Relaxed structures: AuSnSb2

One point defect at a time was put into AuSnSb2: Sb vacancy; Au-on-Sb antisite; O interstitial. The perfect cell has 32 atoms. Its lattice was held, and the atoms relaxed.

A neutral Sb vacancy in AuSnSb2 (I-42d), 32-atom cell, relaxed in r2SCAN:
{"group": "C2", "cell": {"a": 12.823, "b": 12.823, "c": 14.166, "beta": 116.91}, "sites": [["Au", "4c", 0.1148, 0.2557, 0.5828], ["Au", "4c", 0.1828, 0.8206, 0.6256], ["Au", "4c", 0.1906, 0.5682, 0.1241], ["Au", "4c", 0.1974, 0.0499, 0.1382], ["Sb", "2a", 0, 0.4541, 0], ["Sb", "2a", 0, 0.9516, 0], ["Sb", "2b", 0, 0.6973, 0.5], ["Sb", "4c", 0.1219, 0.9628, 0.7307], ["Sb", "4c", 0.1304, 0.4163, 0.73], ["Sb", "4c", 0.1447, 0.1877, 0.257], ["Sb", "4c", 0.1615, 0.6887, 0.2687], ["Sb", "4c", 0.2352, 0.9302, 0.4891], ["Sb", "4c", 0.2429, 0.6745, 0.9857], ["Sn", "4c", 0.0489, 0.8199, 0.8563], ["Sn", "4c", 0.061, 0.3102, 0.8749], ["Sn", "4c", 0.0698, 0.5543, 0.3791], ["Sn", "4c", 0.0711, 0.1089, 0.4105]]}

A neutral Sb vacancy in AuSnSb2 (I-42d), 32-atom cell, relaxed in PBEsol:
{"group": "C2", "cell": {"a": 12.729, "b": 12.729, "c": 14.128, "beta": 116.78}, "sites": [["Au", "4c", 0.1167, 0.2614, 0.5802], ["Au", "4c", 0.1853, 0.8216, 0.6237], ["Au", "4c", 0.1913, 0.5676, 0.125], ["Au", "4c", 0.196, 0.0502, 0.1384], ["Sb", "2a", 0, 0.455, 0], ["Sb", "2a", 0, 0.9512, 0], ["Sb", "2b", 0, 0.7003, 0.5], ["Sb", "4c", 0.1221, 0.962, 0.729], ["Sb", "4c", 0.1331, 0.4172, 0.7289], ["Sb", "4c", 0.1445, 0.1872, 0.2579], ["Sb", "4c", 0.1648, 0.6887, 0.2706], ["Sb", "4c", 0.238, 0.9248, 0.4832], ["Sb", "4c", 0.243, 0.6729, 0.9855], ["Sn", "4c", 0.0485, 0.8193, 0.8548], ["Sn", "4c", 0.0619, 0.3102, 0.8742], ["Sn", "4c", 0.0705, 0.1094, 0.4132], ["Sn", "4c", 0.0709, 0.5537, 0.3811]]}

A neutral Au-on-Sb antisite in AuSnSb2 (I-42d), 32-atom cell, relaxed in r2SCAN:
32
Lattice="6.4114 -6.4114 0 6.4114 6.4114 0 -6.4114 0 12.6319" pbc="T T T"
Au 12.754 0.025 0.048
Au 6.536 0.08 0.038
Sb 4.869 -4.737 1.537
Sb 4.885 1.521 1.522
Sb 1.313 -1.646 1.599
Sb 7.832 -1.65 1.6
Sn 3.117 -0.037 3.138
Sn 9.595 0.001 3.133
Au 6.313 3.083 3.142
Au 6.353 -3.233 3.181
Sb 4.773 -1.76 4.748
Sb 1.603 1.776 4.737
Sb 8.014 1.771 4.737
Sb 4.844 4.652 4.725
Au 3.304 -3.328 6.332
Sn 0.088 -0.037 6.336
Sn 6.434 0.001 6.341
Au 3.265 3.178 6.293
Sb 1.893 -1.646 7.875
Sb 4.749 1.675 7.937
Sb 1.785 4.762 7.874
Sb -1.679 1.521 7.952
Au 3.275 0.025 9.426
Au -3.331 0.08 9.436
Sn 0.007 -3.015 9.549
Sn 0.041 3.193 9.495
Sb 1.69 1.47 11.038
Sb 1.515 -4.941 11.068
Au -1.603 -1.514 11.053
Sb 4.809 -1.446 11.053
Sn 3.165 -3.218 12.61
Sn -3.213 -3.015 12.557

A neutral Au-on-Sb antisite in AuSnSb2 (I-42d), 32-atom cell, relaxed in PBEsol:
32
Lattice="6.3645 -6.3645 0 6.3645 6.3645 0 -6.3645 0 12.6132" pbc="T T T"
Au 12.659 0.028 0.047
Au 6.476 0.058 0.018
Sb 4.841 -4.692 1.528
Sb 4.863 1.501 1.519
Sb 1.289 -1.637 1.593
Sb 7.766 -1.639 1.592
Sn 3.088 -0.04 3.134
Sn 9.532 -0.003 3.122
Au 6.275 3.051 3.136
Au 6.306 -3.206 3.174
Sb 4.733 -1.76 4.745
Sb 1.591 1.781 4.73
Sb 7.956 1.754 4.73
Sb 4.814 4.604 4.715
Au 3.272 -3.313 6.324
Sn 0.094 -0.04 6.326
Sn 6.379 -0.003 6.338
Au 3.241 3.159 6.286
Sb 1.893 -1.637 7.867
Sb -1.681 1.501 7.941
Sb 4.706 1.673 7.932
Sb 1.781 4.725 7.868
Au 3.252 0.028 9.413
Au -3.294 0.058 9.442
Sn -0.007 -2.965 9.547
Sn 0.043 3.159 9.487
Sb 1.49 -4.916 11.035
Au -1.591 -1.44 11.037
Sb 4.773 -1.43 11.037
Sb 1.693 1.449 11.038
Sn -3.175 -2.965 12.526
Sn 3.139 -3.206 12.586

A neutral O interstitial in AuSnSb2 (I-42d), 32-atom cell, relaxed in r2SCAN:
33
Lattice="6.4114 -6.4114 0 6.4114 6.4114 0 -6.4114 0 12.6319" pbc="T T T"
Sn 9.593 -3.156 0.002
Au 6.453 0.141 0.057
Sn 9.355 2.993 0.254
Sb 7.791 -1.594 1.581
Sb 1.311 -1.512 1.617
Sb 4.892 1.622 1.601
Sb 4.908 -4.902 1.683
Au 6.366 -3.214 3.14
Sn 9.58 -0.095 3.226
Sn 3.177 -0.012 3.173
Au 6.399 3.187 3.154
Sb 4.861 -1.719 4.731
Sb 8.007 1.747 4.707
Sb 1.612 1.793 4.697
Sb 4.819 4.578 4.783
Au 3.316 -3.312 6.213
Sn 0.097 -0.027 6.26
Au 3.176 3.171 6.344
Sn 6.444 0.046 6.356
Sb 2.021 -1.536 7.735
Sb -1.596 1.624 7.84
Sb 4.765 1.73 7.921
Sb 1.818 4.856 7.903
Sn 0.21 -3.012 9.317
Au 3.338 0.061 9.428
Au -3.282 0.241 9.376
Sn 0.06 3.266 9.478
Sb -1.387 -1.043 10.765
Sb 1.608 1.395 10.945
Sb 1.547 -4.841 11.046
Sb 4.83 -1.421 11.048
O -2.244 -2.581 11.557
Au -0.042 -6.315 12.59

A neutral O interstitial in AuSnSb2 (I-42d), 32-atom cell, relaxed in PBEsol:
33
Lattice="6.3645 -6.3645 0 6.3645 6.3645 0 -6.3645 0 12.6132" pbc="T T T"
Sn 9.514 -3.13 0.007
Au 6.398 0.149 0.059
Sn 9.294 2.969 0.248
Sb 7.714 -1.577 1.58
Sb 1.296 -1.494 1.611
Sb 4.856 1.616 1.607
Sb 4.884 -4.875 1.688
Au 6.304 -3.181 3.138
Au 6.366 3.162 3.143
Sn 9.508 -0.106 3.225
Sn 3.147 -0.008 3.179
Sb 4.819 -1.709 4.739
Sb 7.947 1.735 4.7
Sb 1.588 1.8 4.69
Sb 4.786 4.519 4.774
Au 3.303 -3.316 6.207
Sn 0.105 -0.042 6.245
Au 3.14 3.154 6.339
Sn 6.387 0.056 6.359
Sb 2.045 -1.522 7.707
Sb -1.575 1.595 7.835
Sb 4.721 1.74 7.919
Sb 1.808 4.83 7.896
Sn 0.217 -2.959 9.296
Au 3.322 0.06 9.41
Au -3.273 0.257 9.366
Sn 0.063 3.241 9.471
Sb -1.384 -1.014 10.747
Sb 1.6 1.365 10.928
Sb 1.519 -4.8 11.029
Sb 4.792 -1.406 11.036
O -2.198 -2.623 11.486
Au -0.042 -6.269 12.571
